Relaxed structures: Hf2NbCr2C5

One point defect at a time was put into Hf2NbCr2C5: Hf-on-Nb antisite; Hf vacancy (site 2 of 2). The perfect cell has 40 atoms. Its lattice was held, and the atoms relaxed.

Hf2NbCr2C5 (R3m), spin-polarized, relaxed in r2SCAN:
{"group": "R3m", "cell": {"a": 3.172, "c": 37.255}, "sites": [["C", "3a", 0, 0, 0.0046], ["C", "3a", 0, 0, 0.1921], ["C", "3a", 0, 0, 0.4063], ["C", "3a", 0, 0, 0.5982], ["C", "3a", 0, 0, 0.7993], ["Cr", "3a", 0, 0, 0.1031], ["Cr", "3a", 0, 0, 0.495], ["Hf", "3a", 0, 0, 0.3007], ["Hf", "3a", 0, 0, 0.8942], ["Nb", "3a", 0, 0, 0.7066]]}

A neutral Hf-on-Nb antisite in Hf2NbCr2C5 (R3m), 40-atom cell, spin-polarized, relaxed in r2SCAN:
{"group": "R3m", "cell": {"a": 6.345, "c": 37.255}, "sites": [["C", "3a", 0, 0, 0.2008], ["C", "3a", 0, 0, 0.402], ["C", "3a", 0, 0, 0.5933], ["C", "3a", 0, 0, 0.808], ["C", "3a", 0, 0, 0.9955], ["C", "9b", 0, 0.5, 0.808], ["C", "9b", 0.005, 0.5025, 0.5932], ["C", "9b", 0.1668, 0.3336, 0.5337], ["C", "9b", 0.1668, 0.3337, 0.7354], ["C", "9b", 0.1685, 0.3371, 0.3292], ["Cr", "3a", 0, 0, 0.5045], ["Cr", "3a", 0, 0, 0.8963], ["Cr", "9b", 0.1671, 0.3342, 0.8384], ["Cr", "9b", 0.1683, 0.3366, 0.2301], ["Hf", "3a", 0, 0, 0.1059], ["Hf", "3a", 0, 0, 0.2938], ["Hf", "3a", 0, 0, 0.6996], ["Hf", "9b", 0.0002, 0.5001, 0.6995], ["Hf", "9b", 0.1668, 0.3335, 0.4392], ["Nb", "9b", 0.1671, 0.3343, 0.6269]]}

A neutral Hf-on-Nb antisite in Hf2NbCr2C5 (R3m), 40-atom cell, spin-polarized, relaxed in PBEsol:
{"group": "R3m", "cell": {"a": 6.269, "c": 36.622}, "sites": [["C", "3a", 0, 0, 0.2049], ["C", "3a", 0, 0, 0.4026], ["C", "3a", 0, 0, 0.5931], ["C", "3a", 0, 0, 0.8101], ["C", "3a", 0, 0, 0.995], ["C", "9b", 0.0004, 0.5002, 0.1996], ["C", "9b", 0.0019, 0.501, 0.8096], ["C", "9b", 0.0103, 0.5051, 0.5909], ["C", "9b", 0.1668, 0.3335, 0.7359], ["C", "9b", 0.1678, 0.3355, 0.3284], ["Cr", "3a", 0, 0, 0.5046], ["Cr", "3a", 0, 0, 0.8981], ["Cr", "9b", 0.1706, 0.3412, 0.84], ["Cr", "9b", 0.1854, 0.3708, 0.2281], ["Hf", "3a", 0, 0, 0.1065], ["Hf", "3a", 0, 0, 0.2903], ["Hf", "3a", 0, 0, 0.6998], ["Hf", "9b", 0.1669, 0.3338, 0.44], ["Hf", "9b", 0.1669, 0.3339, 0.0326], ["Nb", "9b", 0.0008, 0.5004, 0.2934]]}

A neutral Hf vacancy (site 2 of 2) in Hf2NbCr2C5 (R3m), 40-atom cell, spin-polarized, relaxed in r2SCAN:
{"group": "R3m", "cell": {"a": 6.345, "c": 37.255}, "sites": [["C", "3a", 0, 0, 0.2005], ["C", "3a", 0, 0, 0.4014], ["C", "3a", 0, 0, 0.594], ["C", "3a", 0, 0, 0.8076], ["C", "3a", 0, 0, 0.9962], ["C", "9b", 0.0014, 0.5007, 0.5934], ["C", "9b", 0.0059, 0.5029, 0.9935], ["C", "9b", 0.167, 0.3339, 0.534], ["C", "9b", 0.1682, 0.3363, 0.1416], ["C", "9b", 0.1718, 0.3435, 0.7367], ["Cr", "3a", 0, 0, 0.5038], ["Cr", "3a", 0, 0, 0.8976], ["Cr", "9b", 0.0042, 0.5021, 0.5049], ["Cr", "9b", 0.1668, 0.3336, 0.2302], ["Hf", "3a", 0, 0, 0.1061], ["Hf", "9b", 0.002, 0.501, 0.6999], ["Hf", "9b", 0.1688, 0.3376, 0.4372], ["Nb", "3a", 0, 0, 0.2935], ["Nb", "9b", 0.0062, 0.5031, 0.2955]]}

A neutral Hf vacancy (site 2 of 2) in Hf2NbCr2C5 (R3m), 40-atom cell, spin-polarized, relaxed in PBEsol:
{"group": "R3m", "cell": {"a": 6.269, "c": 36.622}, "sites": [["C", "3a", 0, 0, 0.1967], ["C", "3a", 0, 0, 0.4016], ["C", "3a", 0, 0, 0.592], ["C", "3a", 0, 0, 0.8081], ["C", "3a", 0, 0, 0.9955], ["C", "9b", 0.0042, 0.5021, 0.9934], ["C", "9b", 0.1668, 0.3335, 0.9251], ["C", "9b", 0.1674, 0.3349, 0.5346], ["C", "9b", 0.1723, 0.3446, 0.1432], ["C", "9b", 0.1725, 0.345, 0.7373], ["Cr", "3a", 0, 0, 0.5023], ["Cr", "3a", 0, 0, 0.899], ["Cr", "9b", 0.0354, 0.5177, 0.5079], ["Cr", "9b", 0.1679, 0.3358, 0.2285], ["Hf", "3a", 0, 0, 0.1097], ["Hf", "9b", 0.002, 0.501, 0.6995], ["Hf", "9b", 0.1686, 0.3372, 0.4376], ["Nb", "3a", 0, 0, 0.2917], ["Nb", "9b", 0.0058, 0.5029, 0.2943]]}
